Monoclinic YSc5P6 from first principles

The starting structure is a calculated one from the Alexandria database (agm006121457).

How was it computed?
We optimised the atoms and lattice with plane-wave r2SCAN in VASP, keeping the symmetry. For comparison we relaxed it with PBEsol (Quantum ESPRESSO) and the machine-learned potential PET-MAD-S 1.6.

Computing times, on virtual CPUs of a shared AMD EPYC server
Method | k-points | One run
r2SCAN (VASP) | 6×6×6 | not given
r2SCAN (GPAW) | 6×6×6 | 42 min on 8 CPUs
PBEsol (Quantum ESPRESSO) | 6×6×6 | not given
HSE06 (VASP) | 6×6×6 | not given
PET-MAD-S 1.6 | n/a | under 1 s on 1 CPU
One run is the wall time to compute the 12-atom cell from scratch, at fixed geometry with those k-points, plus any analysis of its bands, orbitals and charges, which differs between methods. HSE06 (VASP) takes its exact exchange from every second k-point along each axis.

The formation energy's elemental references include orthorhombic P. The density of states is a broadened average over interpolated bands, and can be 20% or more from the value at the Fermi level itself.

Where are the atoms?
Monoclinic, C2/m (No. 12), with a = 6.598 Å, b = 11.429 Å, c = 6.601 Å, β = 109.5°
P 4i (0.743, 0, 0.255), 8j (0.256, 0.1709, 0.255)
Sc 2d (0, 1/2, 1/2), 4g (0, 0.3328, 0), 4h (0, 0.1650, 1/2)
Y 2a (0, 0, 0)

What is known of its stability?
At 0 K, PET-MAD-S 1.6 finds no imaginary vibration at the zone centre.

What does the calculation predict?
Property | Method and value
Formation energy (eV/atom) | r2SCAN gives −1.712, PBEsol gives −1.564, PET-MAD-S 1.6 gives −1.723
Volume per atom (Å³) | r2SCAN gives 19.55, PBEsol gives 18.71, PET-MAD-S 1.6 gives 19.54
Bulk modulus (GPa) | PET-MAD-S 1.6 gives 94
Density of states within 0.4 eV of E_F (states/eV per atom) | r2SCAN gives 0.11, PBEsol gives 0.15

It has no band gap in r2SCAN, and the states at the Fermi level are mainly Sc d and P p. It has none in HSE06 either.